Computed properties of HfPd2CoSi4 (Pm)

HfPd2CoSi4 was built from ZrPd2NiSi4 (Pm; itself made from NiSi by substitution) by replacing Ni by Co, then replacing Zr by Hf.

VASP relaxed the cell in r2SCAN, with PBE PAW potentials (Si, Co, Pd, Hf_pv), a 450 eV cutoff, Gaussian smearing of 0.1 eV. That geometry also served for the hybrid HSE06 (VASP). A copy was also relaxed with PBEsol (VASP) and the machine-learned potential PET-OMat-S.

Computing times, on virtual CPUs of a shared Intel Xeon server
Method | k-points | One run
r2SCAN (VASP) | 7×11×7 | not given
r2SCAN (GPAW) | 7×11×7 | 13 min on 8 CPUs
PBEsol (VASP) | 7×11×7 | not given
OFR2 (VASP) | 7×11×7 | not given
HSE06 (VASP) | 6×10×6 | not given
PET-OMat-S | n/a | under 1 s on 1 CPU
One run is the wall time to compute the 8-atom cell from scratch, at fixed geometry with those k-points, plus any analysis of its bands, orbitals and charges, which differs between methods. HSE06 (VASP) takes its exact exchange from every second k-point along each axis.

The properties listed below are for a state with no moment on Co. HSE06 tends to make a metal's bands too wide and its moments too large, so a GGA is often nearer to measurement. The density of states is a broadened average over interpolated bands, and can be 20% or more from the value at the Fermi level itself.

data_HfPd2CoSi4
_symmetry_space_group_name_H-M 'Pm'
_symmetry_Int_Tables_number 6
_cell_length_a 5.676
_cell_length_b 3.674
_cell_length_c 5.715
_cell_angle_alpha 90
_cell_angle_beta 101.12
_cell_angle_gamma 90
loop_
_atom_site_label
_atom_site_fract_x
_atom_site_fract_y
_atom_site_fract_z
Si1 0.8628 0.5 0.4248
Si2 0.1032 0 0.6919
Si3 0.3243 0.5 0.0779
Si4 0.7139 0 0.8732
Co1 0.9583 0.5 0.8319
Hf1 0.4139 0.5 0.6111
Pd1 0.5694 0 0.2639
Pd2 0.0541 0 0.2253

At 0 K, PET-OMat-S finds no imaginary vibration in a supercell of 64 atoms.

Property | Method and value
Formation energy (eV/atom) | r2SCAN gives −0.428, PBEsol gives −0.570, PET-OMat-S gives −0.466
Volume per atom (Å³) | r2SCAN gives 14.62, PBEsol gives 14.28, PET-OMat-S gives 14.89
Bulk modulus (GPa) | PET-OMat-S gives 137
Density of states at E_F (states/eV per atom) | r2SCAN gives 0.34, HSE06 gives 0.22, PBEsol gives 0.36

It has no band gap in r2SCAN. It has none in HSE06 either.